Relaxed structures: ZrCuGa

Films of ZrCuGa with (100) faces were cut to different thicknesses. Each has the bulk's composition, and bare surfaces. Indices refer to the conventional cell of the ordered crystal (Pnma). The in-plane lattice was held at the bulk's, and all atoms relaxed.

The (100) surface of ZrCuGa (Pnma), 6.5 Å film, relaxed in r2SCAN:
12
Lattice="4.1525 0 0 0 7.2409 0 0 0 18.9997" pbc="T T F"
Ga 3.114 6.624 6.608
Cu 1.038 0.554 6.921
Zr 1.038 5.179 7.82
Zr 3.114 2.047 7.856
Cu 3.114 6.663 9.327
Ga 1.038 0.655 9.413
Ga 3.114 4.276 9.587
Cu 1.038 3.043 9.673
Zr 1.038 5.667 11.143
Zr 3.114 1.559 11.18
Cu 3.114 4.175 12.078
Ga 1.038 3.003 12.391

The (100) surface of ZrCuGa (Pnma), 6.5 Å film, relaxed in PBEsol:
12
Lattice="4.1318 0 0 0 7.1872 0 0 0 18.9997" pbc="T T F"
Ga 3.099 6.556 6.62
Cu 1.033 0.547 6.928
Zr 1.033 5.116 7.84
Zr 3.099 2.061 7.855
Cu 3.099 6.621 9.295
Ga 1.033 0.66 9.394
Ga 3.099 4.254 9.606
Cu 1.033 3.027 9.704
Zr 1.033 5.654 11.145
Zr 3.099 1.523 11.16
Cu 3.099 4.141 12.072
Ga 1.033 2.963 12.38

The (100) surface of ZrCuGa (Pnma), 9.7 Å film, relaxed in r2SCAN:
18
Lattice="4.1525 0 0 0 7.2409 0 0 0 22.2299" pbc="T T F"
Ga 3.114 6.567 6.585
Cu 1.038 0.511 6.881
Zr 3.114 2.078 7.846
Zr 1.038 5.073 7.822
Cu 3.114 6.647 9.232
Ga 1.038 0.617 9.348
Ga 3.114 4.277 9.67
Cu 1.038 3.018 9.782
Zr 3.114 1.641 11.096
Zr 1.038 5.6 11.134
Cu 3.114 4.223 12.448
Ga 1.038 2.964 12.56
Ga 3.114 6.624 12.882
Cu 1.038 0.594 12.998
Zr 3.114 2.168 14.408
Zr 1.038 5.163 14.384
Cu 3.114 6.729 15.349
Ga 1.038 0.674 15.645

The (100) surface of ZrCuGa (Pnma), 9.7 Å film, relaxed in PBEsol:
18
Lattice="4.1318 0 0 0 7.1872 0 0 0 22.2299" pbc="T T F"
Ga 3.099 6.493 6.622
Cu 1.033 0.499 6.916
Zr 3.099 2.075 7.867
Zr 1.033 5.009 7.858
Cu 3.099 6.595 9.241
Ga 1.033 0.613 9.366
Ga 3.099 4.244 9.704
Cu 1.033 2.994 9.805
Zr 3.099 1.622 11.092
Zr 1.033 5.565 11.138
Cu 3.099 4.193 12.425
Ga 1.033 2.943 12.526
Ga 3.099 6.575 12.864
Cu 1.033 0.592 12.989
Zr 3.099 2.178 14.372
Zr 1.033 5.112 14.363
Cu 3.099 6.688 15.314
Ga 1.033 0.694 15.608

The (100) surface of ZrCuGa (Pnma), 12.9 Å film, relaxed in r2SCAN:
24
Lattice="4.1525 0 0 0 7.2409 0 0 0 25.4602" pbc="T T F"
Ga 3.114 6.588 6.588
Cu 1.038 0.523 6.887
Zr 3.114 2.101 7.81
Zr 1.038 5.068 7.79
Cu 3.114 6.665 9.229
Ga 1.038 0.65 9.336
Ga 3.114 4.29 9.639
Cu 1.038 3.044 9.799
Zr 3.114 1.642 11.099
Zr 1.038 5.645 11.13
Cu 3.114 4.229 12.396
Ga 1.038 3.001 12.537
Ga 3.114 6.622 12.923
Cu 1.038 0.608 13.065
Zr 3.114 2.024 14.33
Zr 1.038 5.262 14.361
Cu 3.114 6.665 15.661
Ga 1.038 0.669 15.821
Ga 3.114 4.271 16.125
Cu 1.038 3.044 16.231
Zr 3.114 1.447 17.67
Zr 1.038 5.722 17.651
Cu 3.114 4.143 18.574
Ga 1.038 2.967 18.872

The (100) surface of ZrCuGa (Pnma), 12.9 Å film, relaxed in PBEsol:
24
Lattice="4.1318 0 0 0 7.1872 0 0 0 25.4602" pbc="T T F"
Ga 3.099 6.513 6.632
Cu 1.033 0.512 6.935
Zr 1.033 5.007 7.841
Zr 3.099 2.103 7.85
Cu 3.099 6.619 9.245
Ga 1.033 0.651 9.366
Ga 3.099 4.264 9.694
Cu 1.033 3.026 9.834
Zr 3.099 1.625 11.111
Zr 1.033 5.617 11.146
Cu 3.099 4.203 12.399
Ga 1.033 2.983 12.532
Ga 3.099 6.576 12.929
Cu 1.033 0.609 13.061
Zr 3.099 2.024 14.314
Zr 1.033 5.219 14.35
Cu 3.099 6.62 15.626
Ga 1.033 0.67 15.766
Ga 3.099 4.245 16.094
Cu 1.033 3.025 16.215
Zr 3.099 1.414 17.619
Zr 1.033 5.696 17.61
Cu 3.099 4.106 18.525
Ga 1.033 2.919 18.828
